Relaxed structures: Ru3Ni

Biaxial strain was applied to Ru3Ni in the (0001) plane. Positive strain is tensile. The atoms and the rest of the lattice relaxed, so that the only stress is the imposed one.

Ru3Ni (P-6m2), relaxed in WC (SIESTA):
{"group": "P-6m2", "cell": {"a": 2.674, "c": 8.296}, "sites": [["Ni", "1e", "2/3", "1/3", 0], ["Ru", "1f", "2/3", "1/3", 0.5], ["Ru", "2h", "1/3", "2/3", 0.2467]]}

Ru3Ni (P-6m2), +1% biaxial strain in the (0001) plane, relaxed in PBE (our DFT code):
{"group": "P-6m2", "cell": {"a": 2.724, "c": 8.332}, "sites": [["Ni", "1e", "2/3", "1/3", 0], ["Ru", "1f", "2/3", "1/3", 0.5], ["Ru", "2h", "1/3", "2/3", 0.2478]]}

Ru3Ni (P-6m2), +1% biaxial strain in the (0001) plane, relaxed in PBEsol (Quantum ESPRESSO):
{"group": "P-6m2", "cell": {"a": 2.691, "c": 8.228}, "sites": [["Ni", "1e", "2/3", "1/3", 0], ["Ru", "1f", "2/3", "1/3", 0.5], ["Ru", "2h", "1/3", "2/3", 0.2471]]}

Ru3Ni (P-6m2), +1% biaxial strain in the (0001) plane, relaxed in WC (SIESTA):
{"group": "P-6m2", "cell": {"a": 2.701, "c": 8.248}, "sites": [["Ni", "1e", "2/3", "1/3", 0], ["Ru", "1f", "2/3", "1/3", 0.5], ["Ru", "2h", "1/3", "2/3", 0.2464]]}

Ru3Ni (P-6m2), +2% biaxial strain in the (0001) plane, relaxed in PBE (our DFT code):
{"group": "P-6m2", "cell": {"a": 2.751, "c": 8.282}, "sites": [["Ni", "1e", "2/3", "1/3", 0], ["Ru", "1f", "2/3", "1/3", 0.5], ["Ru", "2h", "1/3", "2/3", 0.2475]]}

Ru3Ni (P-6m2), +2% biaxial strain in the (0001) plane, relaxed in PBEsol (Quantum ESPRESSO):
{"group": "P-6m2", "cell": {"a": 2.718, "c": 8.176}, "sites": [["Ni", "1e", "2/3", "1/3", 0], ["Ru", "1f", "2/3", "1/3", 0.5], ["Ru", "2h", "1/3", "2/3", 0.2468]]}

Ru3Ni (P-6m2), +2% biaxial strain in the (0001) plane, relaxed in WC (SIESTA):
{"group": "P-6m2", "cell": {"a": 2.728, "c": 8.197}, "sites": [["Ni", "1e", "2/3", "1/3", 0], ["Ru", "1f", "2/3", "1/3", 0.5], ["Ru", "2h", "1/3", "2/3", 0.2462]]}

Ru3Ni (P-6m2), +3% biaxial strain in the (0001) plane, relaxed in PBE (our DFT code):
{"group": "P-6m2", "cell": {"a": 2.778, "c": 8.23}, "sites": [["Ni", "1e", "2/3", "1/3", 0], ["Ru", "1f", "2/3", "1/3", 0.5], ["Ru", "2h", "1/3", "2/3", 0.2472]]}

Ru3Ni (P-6m2), +3% biaxial strain in the (0001) plane, relaxed in PBEsol (Quantum ESPRESSO):
{"group": "P-6m2", "cell": {"a": 2.744, "c": 8.124}, "sites": [["Ni", "1e", "2/3", "1/3", 0], ["Ru", "1f", "2/3", "1/3", 0.5], ["Ru", "2h", "1/3", "2/3", 0.2466]]}

Ru3Ni (P-6m2), +3% biaxial strain in the (0001) plane, relaxed in r2SCAN (our DFT code):
{"group": "P-6m2", "cell": {"a": 2.758, "c": 8.145}, "sites": [["Ni", "1e", "2/3", "1/3", 0], ["Ru", "1f", "2/3", "1/3", 0.5], ["Ru", "2h", "1/3", "2/3", 0.2462]]}

Ru3Ni (P-6m2), +3% biaxial strain in the (0001) plane, relaxed in WC (SIESTA):
{"group": "P-6m2", "cell": {"a": 2.755, "c": 8.145}, "sites": [["Ni", "1e", "2/3", "1/3", 0], ["Ru", "1f", "2/3", "1/3", 0.5], ["Ru", "2h", "1/3", "2/3", 0.2458]]}

Ru3Ni (P-6m2), +3% biaxial strain in the (0001) plane, other dimensions held, relaxed in PBE (our DFT code):
{"group": "P-6m2", "cell": {"a": 2.778, "c": 8.38}, "sites": [["Ni", "1e", "2/3", "1/3", 0], ["Ru", "1f", "2/3", "1/3", 0.5], ["Ru", "2h", "1/3", "2/3", 0.2489]]}

Ru3Ni (P-6m2), +3% biaxial strain in the (0001) plane, other dimensions held, relaxed in PBEsol (Quantum ESPRESSO):
{"group": "P-6m2", "cell": {"a": 2.744, "c": 8.275}, "sites": [["Ni", "1e", "2/3", "1/3", 0], ["Ru", "1f", "2/3", "1/3", 0.5], ["Ru", "2h", "1/3", "2/3", 0.2482]]}

Ru3Ni (P-6m2), +3% biaxial strain in the (0001) plane, other dimensions held, relaxed in WC (SIESTA):
{"group": "P-6m2", "cell": {"a": 2.755, "c": 8.297}, "sites": [["Ni", "1e", "2/3", "1/3", 0], ["Ru", "1f", "2/3", "1/3", 0.5], ["Ru", "2h", "1/3", "2/3", 0.2476]]}
